Ru2Co3Ag5 (P-6m2)

Ru2Co3Ag5 was derived from Ru2Co3Cu5 (P-6m2; itself made from Co by substitution) by replacing Cu by Ag.

Method
The geometry is from PBE (VASP, 500 eV cutoff) under symmetry constraints. Values from the machine-learned potential SevenNet-0 follow a separate relaxation.

Computing times, on virtual CPUs of a shared server
Method | k-points | One run
PBE (VASP) | 14×14×2 | 4.1 min on 12 CPUs
SevenNet-0 | n/a | under 1 s on 1 CPU
One run is the wall time to compute the 10-atom cell from scratch, at fixed geometry with those k-points, plus any analysis of its bands, orbitals and charges, which differs between methods.

The density of states is a broadened average over interpolated bands, and can be 20% or more from the value at the Fermi level itself. The spins were started parallel, and another order may lie lower.

Properties
Property | PBE | SevenNet-0
Formation energy (eV/atom) | 0.202 | 0.174
Spin moment per atom (μB) | 0.43 | n/a
Volume per atom (Å³) | 14.86 | 15.18
Bulk modulus (GPa) | n/a | 133
Density of states at E_F (states/eV per atom) | 0.82 | n/a

It has no band gap in PBE, and the states at the Fermi level are mainly Co d and Ru d.

Stability
At 0 K, SevenNet-0 finds a vibration that is very soft or unstable. In PBE it is unstable against its elements.

Structure
The crystal is hexagonal, P-6m2 (No. 187), with a = 2.758 Å, c = 22.549 Å. Its sites are Co 2h (1/3, 2/3, 0.1744), 1c (1/3, 2/3, 0); Ag 2i (2/3, 1/3, 0.2751), 2h (1/3, 2/3, 0.3875), 1f (2/3, 1/3, 1/2); Ru 2i (2/3, 1/3, 0.0884).